Relaxed structures: W2TiSi2C5

One point defect at a time was put into W2TiSi2C5: W-on-Si antisite (site 1 of 2); Si vacancy (site 2 of 2); Ti-on-W antisite (site 2 of 2). The perfect cell has 40 atoms. Its lattice was held, and the atoms relaxed.

W2TiSi2C5 (R3m), relaxed in r2SCAN+D3(BJ)-ATM:
{"group": "R3m", "cell": {"a": 3.143, "c": 41.4}, "sites": [["C", "3a", 0, 0, 0.0006], ["C", "3a", 0, 0, 0.1307], ["C", "3a", 0, 0, 0.4039], ["C", "3a", 0, 0, 0.5971], ["C", "3a", 0, 0, 0.8707], ["Si", "3a", 0, 0, 0.4507], ["Si", "3a", 0, 0, 0.918], ["Ti", "3a", 0, 0, 0.6484], ["W", "3a", 0, 0, 0.0481], ["W", "3a", 0, 0, 0.182]]}

A neutral W-on-Si antisite (site 1 of 2) in W2TiSi2C5 (R3m), 40-atom cell, relaxed in r2SCAN:
{"group": "R3m", "cell": {"a": 6.3, "c": 41.492}, "sites": [["C", "3a", 0, 0, 0.1327], ["C", "3a", 0, 0, 0.4025], ["C", "3a", 0, 0, 0.5958], ["C", "3a", 0, 0, 0.8692], ["C", "3a", 0, 0, 0.9994], ["C", "9b", 0.0002, 0.5001, 0.999], ["C", "9b", 0.0007, 0.5004, 0.5962], ["C", "9b", 0.0039, 0.5019, 0.8699], ["C", "9b", 0.0098, 0.5049, 0.4024], ["C", "9b", 0.1721, 0.3443, 0.4612], ["Si", "3a", 0, 0, 0.5477], ["Si", "9b", 0.0013, 0.5007, 0.0824], ["Si", "9b", 0.0015, 0.5007, 0.5496], ["Ti", "3a", 0, 0, 0.3508], ["Ti", "9b", 0, 0.5, 0.3511], ["W", "3a", 0, 0, 0.0846], ["W", "3a", 0, 0, 0.8176], ["W", "3a", 0, 0, 0.9522], ["W", "9b", 0.1673, 0.3346, 0.2849], ["W", "9b", 0.1806, 0.3611, 0.1524]]}

A neutral W-on-Si antisite (site 1 of 2) in W2TiSi2C5 (R3m), 40-atom cell, relaxed in PBEsol:
{"group": "R3m", "cell": {"a": 6.266, "c": 41.467}, "sites": [["C", "3a", 0, 0, 0.1329], ["C", "3a", 0, 0, 0.4022], ["C", "3a", 0, 0, 0.5957], ["C", "3a", 0, 0, 0.869], ["C", "3a", 0, 0, 0.9994], ["C", "9b", 0.0008, 0.5004, 0.5961], ["C", "9b", 0.0034, 0.5017, 0.8695], ["C", "9b", 0.0098, 0.5049, 0.4024], ["C", "9b", 0.1669, 0.3337, 0.3324], ["C", "9b", 0.1718, 0.3435, 0.4611], ["Si", "3a", 0, 0, 0.5481], ["Si", "9b", 0.0016, 0.5008, 0.5495], ["Si", "9b", 0.0024, 0.5012, 0.0823], ["Ti", "3a", 0, 0, 0.3509], ["Ti", "9b", 0.1667, 0.3334, 0.6849], ["W", "3a", 0, 0, 0.0846], ["W", "3a", 0, 0, 0.8179], ["W", "3a", 0, 0, 0.9523], ["W", "9b", 0.1671, 0.3342, 0.285], ["W", "9b", 0.1792, 0.3584, 0.1524]]}

A neutral W-on-Si antisite (site 1 of 2) in W2TiSi2C5 (R3m), 40-atom cell, relaxed in r2SCAN+D3(BJ)-ATM:
{"group": "R3m", "cell": {"a": 6.287, "c": 41.4}, "sites": [["C", "3a", 0, 0, 0.0006], ["C", "3a", 0, 0, 0.1307], ["C", "3a", 0, 0, 0.4043], ["C", "3a", 0, 0, 0.5976], ["C", "3a", 0, 0, 0.8673], ["C", "9b", 0.0107, 0.5054, 0.8722], ["C", "9b", 0.1668, 0.3335, 0.3343], ["C", "9b", 0.167, 0.3341, 0.7371], ["C", "9b", 0.1686, 0.3372, 0.4634], ["C", "9b", 0.1717, 0.3434, 0.9309], ["Si", "3a", 0, 0, 0.4523], ["Si", "9b", 0.1674, 0.3347, 0.2509], ["Si", "9b", 0.1674, 0.3348, 0.7838], ["Ti", "3a", 0, 0, 0.6491], ["Ti", "9b", 0.1667, 0.3334, 0.9822], ["W", "3a", 0, 0, 0.0478], ["W", "3a", 0, 0, 0.1824], ["W", "3a", 0, 0, 0.9154], ["W", "9b", 0.0012, 0.5006, 0.0484], ["W", "9b", 0.0274, 0.5137, 0.1809]]}

A neutral Si vacancy (site 2 of 2) in W2TiSi2C5 (R3m), 40-atom cell, relaxed in r2SCAN:
{"group": "R3m", "cell": {"a": 6.3, "c": 41.492}, "sites": [["C", "3a", 0, 0, 0.1004], ["C", "3a", 0, 0, 0.3687], ["C", "3a", 0, 0, 0.4994], ["C", "3a", 0, 0, 0.6299], ["C", "3a", 0, 0, 0.904], ["C", "9b", 0, 0.5, 0.9035], ["C", "9b", 0.0009, 0.5005, 0.0953], ["C", "9b", 0.0012, 0.5006, 0.4997], ["C", "9b", 0.0376, 0.5188, 0.3649], ["C", "9b", 0.1701, 0.3402, 0.9639], ["Si", "3a", 0, 0, 0.5829], ["Si", "9b", 0.0034, 0.5017, 0.049], ["Si", "9b", 0.1668, 0.3336, 0.9161], ["Ti", "3a", 0, 0, 0.8521], ["Ti", "9b", 0.1671, 0.3342, 0.185], ["W", "3a", 0, 0, 0.3178], ["W", "3a", 0, 0, 0.4515], ["W", "9b", 0.0003, 0.5001, 0.3189], ["W", "9b", 0.0008, 0.5004, 0.4516]]}

A neutral Si vacancy (site 2 of 2) in W2TiSi2C5 (R3m), 40-atom cell, relaxed in PBEsol:
{"group": "R3m", "cell": {"a": 6.266, "c": 41.467}, "sites": [["C", "3a", 0, 0, 0.1299], ["C", "3a", 0, 0, 0.4037], ["C", "3a", 0, 0, 0.6003], ["C", "3a", 0, 0, 0.8685], ["C", "3a", 0, 0, 0.9995], ["C", "9b", 0.0007, 0.5004, 0.9997], ["C", "9b", 0.0017, 0.5008, 0.5954], ["C", "9b", 0.0362, 0.5181, 0.865], ["C", "9b", 0.1667, 0.3335, 0.7367], ["C", "9b", 0.17, 0.3401, 0.4635], ["Si", "3a", 0, 0, 0.0827], ["Si", "9b", 0.0041, 0.502, 0.5491], ["Si", "9b", 0.1668, 0.3335, 0.4159], ["Ti", "3a", 0, 0, 0.3524], ["Ti", "9b", 0.1672, 0.3344, 0.6853], ["W", "3a", 0, 0, 0.8179], ["W", "3a", 0, 0, 0.9518], ["W", "9b", 0.0018, 0.5009, 0.9518], ["W", "9b", 0.1668, 0.3337, 0.1522]]}

A neutral Si vacancy (site 2 of 2) in W2TiSi2C5 (R3m), 40-atom cell, relaxed in r2SCAN+D3(BJ)-ATM:
{"group": "R3m", "cell": {"a": 6.287, "c": 41.4}, "sites": [["C", "3a", 0, 0, 0.096], ["C", "3a", 0, 0, 0.3701], ["C", "3a", 0, 0, 0.5006], ["C", "3a", 0, 0, 0.6312], ["C", "3a", 0, 0, 0.9], ["C", "9b", 0.0068, 0.5034, 0.3695], ["C", "9b", 0.1667, 0.3334, 0.4298], ["C", "9b", 0.167, 0.334, 0.238], ["C", "9b", 0.1673, 0.3346, 0.8336], ["C", "9b", 0.185, 0.37, 0.9683], ["Si", "3a", 0, 0, 0.4171], ["Si", "9b", 0.0003, 0.5001, 0.4172], ["Si", "9b", 0.1684, 0.3369, 0.2843], ["Ti", "3a", 0, 0, 0.1478], ["Ti", "9b", 0.0008, 0.5004, 0.1483], ["W", "3a", 0, 0, 0.5485], ["W", "3a", 0, 0, 0.6822], ["W", "9b", 0.1667, 0.3334, 0.0144], ["W", "9b", 0.1667, 0.3334, 0.8818]]}

A neutral Ti-on-W antisite (site 2 of 2) in W2TiSi2C5 (R3m), 40-atom cell, relaxed in r2SCAN:
{"group": "R3m", "cell": {"a": 6.3, "c": 41.492}, "sites": [["C", "3a", 0, 0, 0.0004], ["C", "3a", 0, 0, 0.1297], ["C", "3a", 0, 0, 0.4029], ["C", "3a", 0, 0, 0.5956], ["C", "3a", 0, 0, 0.87], ["C", "9b", 0.0001, 0.5, 0.403], ["C", "9b", 0.001, 0.5005, 0.8692], ["C", "9b", 0.1668, 0.3336, 0.3322], ["C", "9b", 0.1675, 0.335, 0.463], ["C", "9b", 0.1731, 0.3462, 0.9298], ["Si", "3a", 0, 0, 0.0819], ["Si", "3a", 0, 0, 0.5487], ["Si", "9b", 0.1668, 0.3336, 0.4152], ["Si", "9b", 0.1672, 0.3343, 0.8835], ["Ti", "3a", 0, 0, 0.3509], ["Ti", "3a", 0, 0, 0.9517], ["Ti", "9b", 0.1671, 0.3342, 0.6845], ["W", "3a", 0, 0, 0.8184], ["W", "9b", 0.1671, 0.3341, 0.1514], ["W", "9b", 0.1681, 0.3362, 0.2846]]}

A neutral Ti-on-W antisite (site 2 of 2) in W2TiSi2C5 (R3m), 40-atom cell, relaxed in PBEsol:
{"group": "R3m", "cell": {"a": 6.266, "c": 41.467}, "sites": [["C", "3a", 0, 0, 0.0003], ["C", "3a", 0, 0, 0.1294], ["C", "3a", 0, 0, 0.4028], ["C", "3a", 0, 0, 0.5954], ["C", "3a", 0, 0, 0.8699], ["C", "9b", 0.0001, 0.5001, 0.4028], ["C", "9b", 0.0002, 0.5001, 0.999], ["C", "9b", 0.0013, 0.5006, 0.869], ["C", "9b", 0.1676, 0.3352, 0.4629], ["C", "9b", 0.1729, 0.3458, 0.9299], ["Si", "3a", 0, 0, 0.0817], ["Si", "3a", 0, 0, 0.5485], ["Si", "9b", 0.1668, 0.3336, 0.4151], ["Si", "9b", 0.1672, 0.3343, 0.8835], ["Ti", "3a", 0, 0, 0.3515], ["Ti", "3a", 0, 0, 0.9519], ["Ti", "9b", 0.1671, 0.3342, 0.6848], ["W", "3a", 0, 0, 0.8186], ["W", "9b", 0.1667, 0.3335, 0.1515], ["W", "9b", 0.1685, 0.3371, 0.2849]]}

A neutral Ti-on-W antisite (site 2 of 2) in W2TiSi2C5 (R3m), 40-atom cell, relaxed in r2SCAN+D3(BJ)-ATM:
{"group": "R3m", "cell": {"a": 6.287, "c": 41.4}, "sites": [["C", "3a", 0, 0, 0.1299], ["C", "3a", 0, 0, 0.4044], ["C", "3a", 0, 0, 0.5972], ["C", "3a", 0, 0, 0.8704], ["C", "3a", 0, 0, 0.9996], ["C", "9b", 0.0002, 0.5001, 0.001], ["C", "9b", 0.0018, 0.5009, 0.8704], ["C", "9b", 0.0126, 0.5063, 0.4036], ["C", "9b", 0.1667, 0.3334, 0.9304], ["C", "9b", 0.1672, 0.3344, 0.4641], ["Si", "3a", 0, 0, 0.4513], ["Si", "3a", 0, 0, 0.9181], ["Si", "9b", 0.0002, 0.5001, 0.9181], ["Si", "9b", 0.0009, 0.5005, 0.4498], ["Ti", "3a", 0, 0, 0.0483], ["Ti", "3a", 0, 0, 0.649], ["Ti", "9b", 0.0009, 0.5004, 0.6487], ["W", "3a", 0, 0, 0.1816], ["W", "9b", 0.0009, 0.5004, 0.1819], ["W", "9b", 0.0029, 0.5014, 0.0487]]}
